Computed properties of CsNaLi4Bi2 (P3m1)

This crystal was derived from CsNa5Bi2 (P3m1) by replacing 80% of the Na by Li in an ordered pattern.

How was it computed?
The geometry is from PBEsol (GPAW, 500 eV cutoff) under symmetry constraints. Values from the hybrid HSE06 (VASP) and the machine-learned potential PET-MAD-S 1.6+D3(BJ) follow a separate relaxation.

Computing times, on virtual CPUs of a shared AMD EPYC server
Method | k-points | One run
PBEsol (GPAW) | 5×5×2 | 39 s on 2 CPUs
TASK (VASP) | 5×5×2 | not given
B1WC (VASP) | 3×3×1 | not given
HSE06 (VASP) | 4×4×2 | not given
PET-MAD-S 1.6+D3(BJ) | n/a | under 1 s on 1 CPU
One run is the wall time to compute the 8-atom cell from scratch, at fixed geometry with those k-points, plus any analysis of its bands, orbitals and charges, which differs between methods. Semilocal runs correct the energies, forces and stresses of HSE06 (VASP) for a coarse k-mesh, and a single run's time leaves them out.

Spin-orbit coupling is left out of the properties listed below, though the crystal holds Bi. The HSE06 k-mesh is coarse, which can put its gap about 0.1 eV off.

Where are the atoms?
{"space_group": "P3m1 (No. 156)", "abc_angstrom": [4.871, 4.871, 11.869], "angles": [90, 90, 120], "sites": [["Li", "1a", 0, 0, 0.2995], ["Na", "1b", 0.3333, 0.6667, 0.4786], ["Li", "1b", 0.3333, 0.6667, 0.7195], ["Li", "1c", 0.6667, 0.3333, 0.2424], ["Li", "1c", 0.6667, 0.3333, 0.6487], ["Cs", "1a", 0, 0, 0.9921], ["Bi", "1a", 0, 0, 0.6533], ["Bi", "1b", 0.3333, 0.6667, 0.2187]]}

What does the calculation predict?
Method | Band gap (eV) | Formation energy (eV/atom) | Volume per atom (Å³) | Bulk modulus (GPa)
PBEsol | 0.00 | −0.461 | 30.48 | n/a
HSE06 | 0.44 | −0.537 | 31.19 | n/a
PET-MAD-S 1.6+D3(BJ) | n/a | −0.565 | 30.39 | 17

It has no band gap in PBEsol. TASK in the program VASP disagrees on the band gap, giving 1.50 eV.

What is known of its stability?
At 0 K, PBEsol finds almost no stiffness against one strain.